Ag5Zn3 (P2/m)

This crystal was modelled from Ag5Cu3 (P2/m) by replacing Cu by Zn.

Method
The DFT code relaxed the cell in r2SCAN, with the DFT code's soft PAW datasets, plane waves to 500 eV, Gaussian smearing of 0.1 eV. A copy was also relaxed with the hybrid HSE03, PBEsol and the machine-learned potential MACE-MPA-0.

Computing times, on virtual CPUs of a shared AMD EPYC server
Method | k-points | One run
r2SCAN | 6×13×6 | 1.7 min on 1 CPU
PBEsol | 6×13×6 | 64 s on 1 CPU
r2SCAN+rVV10 | 6×13×6 | 60 s on 1 CPU
HSE03 | 5×11×5 | 56 s on 6 CPUs
MACE-MPA-0 | n/a | under 1 s on 1 CPU
One run is the wall time to compute the 8-atom cell from scratch, at fixed geometry with those k-points, plus any analysis of its bands, orbitals and charges, which differs between methods.

HSE03 tends to make a metal's bands too wide and its moments too large, so a GGA is often nearer to measurement. HSE03 is the screened hybrid HSE with about the range that was first printed for it, which is shorter than HSE06's. The density of states is a broadened average over interpolated bands, and can be 20% or more from the value at the Fermi level itself.

Structure
The crystal is monoclinic (P2/m). Its primitive cell in POSCAR format:
Ag5Zn3
1.0
6.9737 0 -0.0134
0 2.9462 0
-3.2392 0 6.2408
Zn Ag
3 5
Direct
0 0 0
0.1309 0.5 0.3459
0.8691 0.5 0.6541
0.5 0 0.5
0.2196 0 0.7056
0.7804 0 0.2944
0.3666 0.5 0.1046
0.6334 0.5 0.8954

Stability
At 0 K, PBEsol finds no imaginary vibration at the zone centre.

Properties
Property | Method and value
Formation energy (eV/atom) | r2SCAN gives −0.019, PBEsol gives −0.043, MACE-MPA-0 gives −0.036
Volume per atom (Å³) | r2SCAN gives 16.01, HSE03 gives 16.58, PBEsol gives 15.57, MACE-MPA-0 gives 16.71
Bulk modulus (GPa) | r2SCAN gives 104, PBEsol gives 114, MACE-MPA-0 gives 78
Density of states at E_F (states/eV per atom) | r2SCAN gives 0.23, HSE03 gives 0.24, PBEsol gives 0.24
Shear modulus (GPa) | r2SCAN gives 28, PBEsol gives 33, MACE-MPA-0 gives 19
Debye temperature from elasticity (K) | r2SCAN gives 230, PBEsol gives 246, MACE-MPA-0 gives 188
Highest phonon at Γ (cm⁻¹) | PBEsol gives 186, MACE-MPA-0 gives 154

It has no band gap in r2SCAN. It has none in HSE03 either.